Relaxed structures: WO3

In WO3, one W atom in 8 was replaced by Ti, V or Hf. All runs used one cell of 32 atoms, in which the atoms and the lattice relaxed.

WO3 (P4/nmm), relaxed in r2SCAN+rVV10:
{"group": "P4/nmm", "origin": 2, "cell": {"a": 5.294, "c": 3.949}, "sites": [["O", "2c", 0.25, 0.25, 0.5107], ["O", "4d", 0, 0, 0], ["W", "2c", 0.25, 0.25, 0.0697]]}

WO3 (P4/nmm), relaxed in HSEsol:
{"group": "P4/nmm", "origin": 2, "cell": {"a": 5.262, "c": 3.922}, "sites": [["O", "2c", 0.25, 0.25, 0.5095], ["O", "4d", 0, 0, 0], ["W", "2c", 0.25, 0.25, 0.0688]]}

Ti substituting for W in WO3 (P4/nmm), 1 in 8, relaxed in r2SCAN:
{"group": "I4mm", "cell": {"a": 10.649, "c": 7.87}, "sites": [["O", "2a", 0, 0, 0.011], ["O", "2a", 0, 0, 0.5017], ["O", "4b", 0, 0.5, 0.0042], ["O", "8c", 0.1257, 0.1257, 0.2509], ["O", "8c", 0.1275, 0.1275, 0.7513], ["O", "8c", 0.2489, 0.2489, 0.4939], ["O", "16e", 0.1237, 0.3749, 0.2491], ["Ti", "2a", 0, 0, 0.7897], ["W", "2a", 0, 0, 0.2791], ["W", "4b", 0, 0.5, 0.2829], ["W", "8c", 0.2468, 0.2468, 0.7168]]}

Ti substituting for W in WO3 (P4/nmm), 1 in 8, relaxed in PBEsol:
{"group": "I4mm", "cell": {"a": 10.668, "c": 7.814}, "sites": [["O", "2a", 0, 0, 0.003], ["O", "2a", 0, 0, 0.5109], ["O", "4b", 0, 0.5, 0.0054], ["O", "8c", 0.1258, 0.1258, 0.751], ["O", "8c", 0.1272, 0.1272, 0.2507], ["O", "8c", 0.2493, 0.2493, 0.993], ["O", "16e", 0.1239, 0.375, 0.7492], ["Ti", "2a", 0, 0, 0.2871], ["W", "2a", 0, 0, 0.777], ["W", "4b", 0, 0.5, 0.2806], ["W", "8c", 0.2469, 0.2469, 0.2193]]}

Ti substituting for W in WO3 (P4/nmm), 1 in 8, relaxed in r2SCAN+rVV10:
{"group": "I4mm", "cell": {"a": 10.633, "c": 7.839}, "sites": [["O", "2a", 0, 0, 0.0031], ["O", "2a", 0, 0, 0.5118], ["O", "4b", 0, 0.5, 0.0055], ["O", "8c", 0.1258, 0.1258, 0.7512], ["O", "8c", 0.1273, 0.1273, 0.2507], ["O", "8c", 0.2491, 0.2491, 0.9928], ["O", "16e", 0.1238, 0.3749, 0.7491], ["Ti", "2a", 0, 0, 0.2894], ["W", "2a", 0, 0, 0.7792], ["W", "4b", 0, 0.5, 0.2832], ["W", "8c", 0.2468, 0.2468, 0.2168]]}

V substituting for W in WO3 (P4/nmm), 1 in 8, spin-polarized, relaxed in r2SCAN:
32
Lattice="0 0.0054 7.8552 5.3077 5.3085 3.9314 -5.3077 5.3031 -3.9238" pbc="T T T"
O -3.962 3.988 -0.047
O -1.372 3.988 -0.047
O -1.302 6.66 -0.003
O -1.314 9.243 0.047
W -2.667 5.487 0.263
O -0.115 2.683 1.935
O 0.036 7.936 1.939
O 2.641 5.226 2.036
O -2.667 5.386 1.99
W -0.219 2.711 3.689
W 0.126 7.946 3.691
O 1.276 1.357 3.921
O -3.944 4.03 3.933
O -1.391 4.03 3.933
O 1.338 6.589 3.937
O 3.943 6.589 3.937
O 1.287 3.94 3.971
O -1.335 6.664 3.978
O -1.318 9.253 3.967
W 2.641 5.146 4.216
V -2.667 5.554 4.248
O -0.063 2.633 5.863
O -2.667 5.408 5.871
O 0.089 7.992 5.867
O 2.641 5.237 5.959
W -0.153 2.643 7.614
W 0.192 8.019 7.621
O 1.308 1.361 7.902
O 1.291 3.95 7.891
O 1.353 6.609 7.873
O 3.928 6.609 7.873
W 2.641 5.166 8.146

V substituting for W in WO3 (P4/nmm), 1 in 8, spin-polarized, relaxed in PBEsol (doubtful):
32
Lattice="0 0.0046 7.7883 5.3175 5.3192 3.8974 -5.3175 5.3146 -3.8909" pbc="T T T"
O -3.97 3.996 -0.042
O -1.374 3.996 -0.042
O -1.305 6.674 -0.004
O -1.317 9.264 0.043
W -2.672 5.491 0.244
O -0.102 2.684 1.91
O 0.032 7.955 1.914
O 2.645 5.246 2.026
O -2.672 5.388 1.984
W -0.212 2.717 3.681
W 0.118 7.963 3.683
O 1.279 1.359 3.887
O 1.29 3.949 3.934
O -3.949 4.037 3.897
O -1.395 4.037 3.897
O 1.339 6.603 3.905
O 3.952 6.603 3.905
O -1.339 6.672 3.936
O -1.321 9.272 3.929
W 2.645 5.166 4.158
V -2.672 5.561 4.191
O -0.059 2.641 5.805
O -2.672 5.411 5.827
O 0.075 8.003 5.808
O 2.645 5.256 5.915
W -0.145 2.648 7.574
W 0.185 8.036 7.578
O 1.312 1.358 7.827
O 1.295 3.957 7.82
O 1.354 6.623 7.807
O 3.937 6.623 7.807
W 2.645 5.185 8.053

V substituting for W in WO3 (P4/nmm), 1 in 8, spin-polarized, relaxed in r2SCAN+rVV10 (doubtful):
32
Lattice="0 0.0053 7.8158 5.3001 5.301 3.9116 -5.3001 5.2957 -3.9041" pbc="T T T"
O -3.954 3.984 -0.048
O -1.372 3.984 -0.048
O -1.298 6.652 -0.005
O -1.311 9.228 0.048
W -2.663 5.481 0.261
O -0.114 2.68 1.917
O 0.036 7.924 1.921
O 2.637 5.218 2.035
O -2.663 5.38 1.99
W -0.221 2.708 3.673
W 0.128 7.935 3.674
O 1.272 1.356 3.9
O -3.935 4.028 3.912
O -1.392 4.028 3.912
O 1.338 6.578 3.918
O 3.936 6.578 3.918
O -1.314 9.239 3.946
O 1.284 3.932 3.953
O -1.332 6.656 3.957
W 2.637 5.136 4.194
V -2.663 5.547 4.223
O -0.063 2.628 5.825
O -2.663 5.399 5.849
O 0.088 7.981 5.829
O 2.637 5.231 5.939
W -0.155 2.639 7.578
W 0.195 8.009 7.585
O 1.353 6.599 7.834
O 3.921 6.599 7.834
O 1.305 1.36 7.861
O 1.287 3.943 7.851
W 2.637 5.156 8.104

V substituting for W in WO3 (P4/nmm), 1 in 8, spin-polarized, relaxed in HSEsol:
32
Lattice="0 0.0065 7.782 5.2631 5.2648 3.8955 -5.2631 5.2584 -3.8865" pbc="T T T"
O -3.928 3.955 -0.048
O -1.362 3.955 -0.048
O -1.289 6.606 -0.006
O -1.302 9.164 0.052
W -2.645 5.439 0.261
O -0.119 2.662 1.915
O 0.042 7.869 1.92
O 2.618 5.177 2.025
O -2.645 5.346 1.972
W -0.216 2.692 3.656
W 0.12 7.88 3.658
O 1.263 1.348 3.88
O 1.276 3.906 3.938
O -3.907 3.999 3.895
O -1.383 3.999 3.895
O 1.329 6.532 3.905
O 3.908 6.532 3.905
O -1.324 6.609 3.94
O -1.306 9.174 3.932
W 2.618 5.108 4.182
V -2.645 5.508 4.207
O -0.068 2.61 5.807
O -2.645 5.368 5.803
O 0.093 7.927 5.81
O 2.618 5.19 5.912
W -0.147 2.622 7.544
W 0.189 7.957 7.551
O 1.297 1.35 7.826
O 1.279 3.916 7.818
O 1.343 6.553 7.805
O 3.893 6.553 7.805
W 2.618 5.128 8.074

Hf substituting for W in WO3 (P4/nmm), 1 in 8, relaxed in r2SCAN:
{"group": "I4mm", "cell": {"a": 10.765, "c": 7.876}, "sites": [["Hf", "2a", 0, 0, 0.7832], ["O", "2a", 0, 0, 0.0342], ["O", "2a", 0, 0, 0.5088], ["O", "4b", 0, 0.5, 0.4965], ["O", "8c", 0.1255, 0.1255, 0.2652], ["O", "8c", 0.1328, 0.1328, 0.7584], ["O", "8c", 0.2486, 0.2486, 0.0001], ["O", "16e", 0.1225, 0.3742, 0.2473], ["W", "2a", 0, 0, 0.2803], ["W", "4b", 0, 0.5, 0.2182], ["W", "8c", 0.2496, 0.2496, 0.2227]]}

Hf substituting for W in WO3 (P4/nmm), 1 in 8, relaxed in PBEsol:
{"group": "I4mm", "cell": {"a": 10.784, "c": 7.831}, "sites": [["Hf", "2a", 0, 0, 0.2793], ["O", "2a", 0, 0, 0.0084], ["O", "2a", 0, 0, 0.5326], ["O", "4b", 0, 0.5, 0.4959], ["O", "8c", 0.1255, 0.1255, 0.7641], ["O", "8c", 0.1327, 0.1327, 0.2592], ["O", "8c", 0.249, 0.249, 0.4993], ["O", "16e", 0.1225, 0.3742, 0.7471], ["W", "2a", 0, 0, 0.7769], ["W", "4b", 0, 0.5, 0.2213], ["W", "8c", 0.2495, 0.2495, 0.7253]]}

Hf substituting for W in WO3 (P4/nmm), 1 in 8, relaxed in r2SCAN+rVV10:
{"group": "I4mm", "cell": {"a": 10.75, "c": 7.853}, "sites": [["Hf", "2a", 0, 0, 0.7837], ["O", "2a", 0, 0, 0.0348], ["O", "2a", 0, 0, 0.5099], ["O", "4b", 0, 0.5, 0.4957], ["O", "8c", 0.1255, 0.1255, 0.2654], ["O", "8c", 0.1328, 0.1328, 0.7584], ["O", "8c", 0.2486, 0.2486, 0.9993], ["O", "16e", 0.1224, 0.3742, 0.2473], ["W", "2a", 0, 0, 0.2809], ["W", "4b", 0, 0.5, 0.2184], ["W", "8c", 0.2496, 0.2496, 0.2228]]}
